Relaxed structures: WMoSe2S2

In WMoSe2S2, one W atom in 4 was replaced by V, Cr or Ta. All runs used one cell of 24 atoms, in which the atoms and the lattice relaxed.

V substituting for W in WMoSe2S2 (P-6m2), 1 in 4, relaxed in rev-vdW-DF2 (VASP):
{"group": "P-6m2", "cell": {"a": 6.48, "c": 12.528}, "sites": [["Mo", "1d", "1/3", "2/3", 0.5], ["Mo", "3k", 0.3333, 0.1667, 0.5], ["S", "2h", "1/3", "2/3", 0.1228], ["S", "6n", 0.3275, 0.1638, 0.1206], ["Se", "2g", 0, 0, 0.3645], ["Se", "6n", 0.5001, 0.0001, 0.3644], ["V", "1a", 0, 0, 0], ["W", "3j", 0.5003, 0.0007, 0]]}

Cr substituting for W in WMoSe2S2 (P-6m2), 1 in 4, relaxed in rev-vdW-DF2 (VASP) (doubtful):
{"group": "P-6m2", "cell": {"a": 6.44, "c": 12.683}, "sites": [["Cr", "1a", 0, 0, 0], ["Mo", "1d", "1/3", "2/3", 0.5], ["Mo", "3k", 0.3333, 0.1667, 0.5], ["S", "2h", "1/3", "2/3", 0.1229], ["S", "6n", 0.3234, 0.1617, 0.1194], ["Se", "2g", 0, 0, 0.3655], ["Se", "6n", 0.5001, 0.0002, 0.3654], ["W", "3j", 0.5002, 0.0005, 0]]}

Ta substituting for W in WMoSe2S2 (P-6m2), 1 in 4, relaxed in rev-vdW-DF2 (VASP):
{"group": "P-6m2", "cell": {"a": 6.518, "c": 12.565}, "sites": [["Mo", "1d", "1/3", "2/3", 0.5], ["Mo", "3k", 0.3334, 0.1667, 0.5], ["S", "2h", "1/3", "2/3", 0.1219], ["S", "6n", 0.3378, 0.1689, 0.1235], ["Se", "2g", 0, 0, 0.3654], ["Se", "6n", 0.5, 0, 0.3654], ["Ta", "1a", 0, 0, 0], ["W", "3j", 0.5005, 0.001, 0]]}
